Crystal record: Ni5Pt3Si4 (I-42m)

This crystal was modelled from Pt2Si (I4/mmm) by replacing 62.5% of the Pt by Ni in an ordered pattern.

How was it computed?
The geometry is from r2SCAN (our DFT code, 500 eV cutoff) under symmetry constraints. Values from the hybrid HSE06 (our DFT code), the machine-learned potential PET-OMat-S and mBEEF (VASP) follow a separate relaxation.

Computing times, on virtual CPUs of a shared AMD EPYC server
Method | k-points | One run
r2SCAN (our DFT code) | 6×6×6 | 82 s on 1 CPU
r2SCAN (VASP) | 6×6×6 | not given
mBEEF (VASP) | 6×6×6 | not given
r2SCAN+rVV10 (our DFT code) | 6×6×6 | 50 s on 1 CPU
HSE06 (our DFT code) | 6×6×6 | 70 s on 8 CPUs
HSEsol (our DFT code) | 6×6×6 | 76 s on 8 CPUs
PET-OMat-S | n/a | under 1 s on 1 CPU
One run is the wall time to compute the 12-atom cell from scratch, at fixed geometry with those k-points, plus any analysis of its bands, orbitals and charges, which differs between methods.

The properties listed below are for a state with no moment on Ni. HSE06 tends to make a metal's bands too wide and its moments too large, so a GGA is often nearer to measurement. mBEEF is a meta-GGA that was fitted to molecules, solids and adsorption together. The density of states is a broadened average over interpolated bands, and can be 20% or more from the value at the Fermi level itself.

Where are the atoms?
data_Ni5Pt3Si4
_symmetry_space_group_name_H-M 'I-42m'
_symmetry_Int_Tables_number 121
_cell_length_a 5.378
_cell_length_b 5.378
_cell_length_c 11.144
_cell_angle_alpha 90
_cell_angle_beta 90
_cell_angle_gamma 90
loop_
_atom_site_label
_atom_site_fract_x
_atom_site_fract_y
_atom_site_fract_z
Si1 0.2407 0.2407 0.1213
Ni1 0 0 0.252
Ni2 0 0.5 0
Pt1 0 0.5 0.25
Ni3 0 0 0
Pt2 0 0 0.5

What does the calculation predict?
Property | r2SCAN | HSE06 | PET-OMat-S | mBEEF
Formation energy (eV/atom) | −0.557 | −0.592 | −0.544 | −0.581
Volume per atom (Å³) | 13.43 | 13.35 | 13.75 | 13.15
Bulk modulus (GPa) | 199 | 199 | 190 | n/a
Density of states within 0.4 eV of E_F (states/eV per atom) | 0.42 | 0.28 | n/a | 0.40
Shear modulus (GPa) | 51 | 67 | 47 | n/a
Debye temperature from elasticity (K) | 315 | 360 | 303 | n/a

It has no band gap in r2SCAN. It has none in HSE06 or HSEsol either.

What is known of its stability?
At 0 K, PBEsol in our DFT code finds no imaginary vibration at the zone centre. Its r2SCAN energy of mixing from Pt2Si and Ni2Si in the I4/mmm structure is −28 meV/atom.